Ga2AlN2As (P3m1)

Ga2AlN2As was built from Ga2AlP2As (P3m1; itself made from GaP by substitution) by replacing P by N.

Method
Structure relaxed by PBE in our DFT code. Relaxed separately: revTPSS (VASP).

Computing times, on virtual CPUs of a shared Intel Xeon (Granite Rapids) server
Method | k-points | One run
PBE (our DFT code) | 11×11×2 | 86 s on 1 CPU
revTPSS (VASP) | 11×11×2 | not given
HSE06 (VASP) | 6×6×1 | not given
One run is the wall time to compute the 12-atom cell from scratch, at fixed geometry with those k-points, plus any analysis of its bands, orbitals and charges, which differs between methods.

The density of states is a broadened average over interpolated bands, and can be 20% or more from the value at the Fermi level itself. PBE: This metal's shear constants change too much with the k-mesh or smearing to give.

Structure
The crystal is trigonal (P3m1). Its primitive cell in POSCAR format:
Ga2AlN2As
1.0
-1.7144 2.9695 0
-1.7144 -2.9695 0
0 0 17.5304
Al N Ga As
2 4 4 2
Direct
0.3333 0.6667 0.6833
0.6667 0.3333 0.8201
0 0 0.1445
0.3333 0.6667 0.2908
0.6667 0.3333 0.4379
0.3333 0.6667 0.7924
0 0 0.0333
0.3333 0.6667 0.1786
0.6667 0.3333 0.3246
0 0 0.4705
0 0 0.6123
0.6667 0.3333 0.9617

Properties
Property | PBE | revTPSS
Formation energy (eV/atom) | −0.257 | n/a
Volume per atom (Å³) | 14.87 | 14.43
Bulk modulus (GPa) | 101 | n/a
Density of states within 0.4 eV of E_F (states/eV per atom) | 0.16 | 0.17

It has no band gap in PBE.